Relaxed structures: GaAlSb2

Biaxial strain was applied to GaAlSb2 in the (0001) plane. Positive strain is tensile. Indices refer to the conventional cell of the ordered crystal (R3m). On the cubic axes of the simpler crystal in which Al and Ga aren't told apart, (0001) is of the type {111}. The atoms and the rest of the lattice relaxed, so that the only stress is the imposed one.

GaAlSb2 (R3m), -1% biaxial strain in the (0001) plane, relaxed in LDA (GPAW):
{"group": "R3m", "cell": {"a": 4.251, "c": 21.151}, "sites": [["Al", "3a", 0, 0, 0.9997], ["Ga", "3a", 0, 0, 0.4995], ["Sb", "3a", 0, 0, 0.3758], ["Sb", "3a", 0, 0, 0.8749]]}

GaAlSb2 (R3m), -2% biaxial strain in the (0001) plane, relaxed in LDA (GPAW):
{"group": "R3m", "cell": {"a": 4.208, "c": 21.27}, "sites": [["Al", "3a", 0, 0, 0.9993], ["Ga", "3a", 0, 0, 0.4991], ["Sb", "3a", 0, 0, 0.3763], ["Sb", "3a", 0, 0, 0.8753]]}

GaAlSb2 (R3m), -3% biaxial strain in the (0001) plane, relaxed in LDA (GPAW):
{"group": "R3m", "cell": {"a": 4.165, "c": 21.392}, "sites": [["Al", "3a", 0, 0, 0.0012], ["Ga", "3a", 0, 0, 0.5013], ["Sb", "3a", 0, 0, 0.1244], ["Sb", "3a", 0, 0, 0.6232]]}

GaAlSb2 (R3m), -3% biaxial strain in the (0001) plane, other dimensions held, relaxed in LDA (GPAW) (doubtful):
{"group": "R3m", "cell": {"a": 4.165, "c": 21.051}, "sites": [["Al", "3a", 0, 0, 0.0008], ["Ga", "3a", 0, 0, 0.5009], ["Sb", "3a", 0, 0, 0.1247], ["Sb", "3a", 0, 0, 0.6236]]}
